Relaxed structures: Cs2BaPb2Te4

Shear strain was applied to Cs2BaPb2Te4 between [001] and [010]. The strain is the decrease of the right angle between them, in hundredths of a radian. Indices refer to the conventional cell of the ordered crystal (C2/m). Only the atoms relaxed in the strained cells.

Cs2BaPb2Te4 (C2/m), +1.2% shear strain between [001] and [010], relaxed in HSE06 (VASP):
{"group": "P-1", "cell": {"a": 4.681, "b": 9.739, "c": 10.304, "alpha": 116.47, "beta": 102.81, "gamma": 90.69}, "sites": [["Ba", "1a", 0, 0, 0], ["Cs", "2i", 0.1142, 0.5491, 0.2391], ["Pb", "2i", 0.3079, 0.9648, 0.6162], ["Te", "2i", 0.1972, 0.2393, 0.3841], ["Te", "2i", 0.4645, 0.2202, 0.9215]]}

Cs2BaPb2Te4 (C2/m), +1.2% shear strain between [001] and [010], relaxed in PBEsol (GPAW):
{"group": "P-1", "cell": {"a": 4.593, "b": 9.542, "c": 10.072, "alpha": 116.82, "beta": 102.86, "gamma": 90.69}, "sites": [["Ba", "1a", 0, 0, 0], ["Cs", "2i", 0.1126, 0.5502, 0.2363], ["Pb", "2i", 0.3041, 0.9618, 0.6105], ["Te", "2i", 0.2014, 0.2493, 0.3903], ["Te", "2i", 0.4645, 0.2251, 0.9223]]}

Cs2BaPb2Te4 (C2/m), +1.2% shear strain between [001] and [010], relaxed in r2SCAN (VASP):
{"group": "P-1", "cell": {"a": 4.687, "b": 9.743, "c": 10.274, "alpha": 116.75, "beta": 102.87, "gamma": 90.69}, "sites": [["Ba", "1a", 0, 0, 0], ["Cs", "2i", 0.1134, 0.5495, 0.2374], ["Pb", "2i", 0.3062, 0.962, 0.6133], ["Te", "2i", 0.1991, 0.2441, 0.3873], ["Te", "2i", 0.4642, 0.2209, 0.9214]]}

Cs2BaPb2Te4 (C2/m), +2.4% shear strain between [001] and [010], relaxed in HSE06 (VASP):
{"group": "P-1", "cell": {"a": 4.681, "b": 9.74, "c": 10.291, "alpha": 116.33, "beta": 102.51, "gamma": 91.38}, "sites": [["Ba", "1a", 0, 0, 0], ["Cs", "2i", 0.1088, 0.5492, 0.2393], ["Pb", "2i", 0.3074, 0.9647, 0.6161], ["Te", "2i", 0.2024, 0.2394, 0.384], ["Te", "2i", 0.4682, 0.2201, 0.9213]]}

Cs2BaPb2Te4 (C2/m), +2.4% shear strain between [001] and [010], relaxed in PBEsol (GPAW):
{"group": "P-1", "cell": {"a": 4.593, "b": 9.542, "c": 10.06, "alpha": 116.68, "beta": 102.56, "gamma": 91.38}, "sites": [["Ba", "1a", 0, 0, 0], ["Cs", "2i", 0.107, 0.5502, 0.2365], ["Pb", "2i", 0.3028, 0.9616, 0.6104], ["Te", "2i", 0.2076, 0.2494, 0.3902], ["Te", "2i", 0.4678, 0.225, 0.9221]]}

Cs2BaPb2Te4 (C2/m), +2.4% shear strain between [001] and [010], relaxed in r2SCAN (VASP):
{"group": "P-1", "cell": {"a": 4.687, "b": 9.744, "c": 10.262, "alpha": 116.62, "beta": 102.56, "gamma": 91.38}, "sites": [["Ba", "1a", 0, 0, 0], ["Cs", "2i", 0.1085, 0.5495, 0.2376], ["Pb", "2i", 0.3056, 0.9618, 0.6132], ["Te", "2i", 0.2045, 0.2442, 0.3873], ["Te", "2i", 0.4676, 0.2207, 0.9211]]}

Cs2BaPb2Te4 (C2/m), +3.6% shear strain between [001] and [010], relaxed in HSE06 (VASP):
{"group": "P-1", "cell": {"a": 4.681, "b": 9.741, "c": 10.279, "alpha": 116.19, "beta": 102.21, "gamma": 92.06}, "sites": [["Ba", "1a", 0, 0, 0], ["Cs", "2i", 0.1029, 0.5493, 0.2399], ["Pb", "2i", 0.3068, 0.9643, 0.6159], ["Te", "2i", 0.2078, 0.2397, 0.3839], ["Te", "2i", 0.4718, 0.2198, 0.9208]]}

Cs2BaPb2Te4 (C2/m), +3.6% shear strain between [001] and [010], relaxed in PBEsol (GPAW):
{"group": "P-1", "cell": {"a": 4.593, "b": 9.543, "c": 10.048, "alpha": 116.55, "beta": 102.25, "gamma": 92.06}, "sites": [["Ba", "1a", 0, 0, 0], ["Cs", "2i", 0.101, 0.5504, 0.237], ["Pb", "2i", 0.3016, 0.9612, 0.6101], ["Te", "2i", 0.2139, 0.2497, 0.3901], ["Te", "2i", 0.4711, 0.2247, 0.9215]]}

Cs2BaPb2Te4 (C2/m), +3.6% shear strain between [001] and [010], relaxed in r2SCAN (VASP):
{"group": "P-1", "cell": {"a": 4.688, "b": 9.744, "c": 10.249, "alpha": 116.48, "beta": 102.26, "gamma": 92.06}, "sites": [["Ba", "1a", 0, 0, 0], ["Cs", "2i", 0.1031, 0.5497, 0.2382], ["Pb", "2i", 0.3049, 0.9615, 0.6131], ["Te", "2i", 0.2099, 0.2445, 0.3871], ["Te", "2i", 0.471, 0.2206, 0.9208]]}
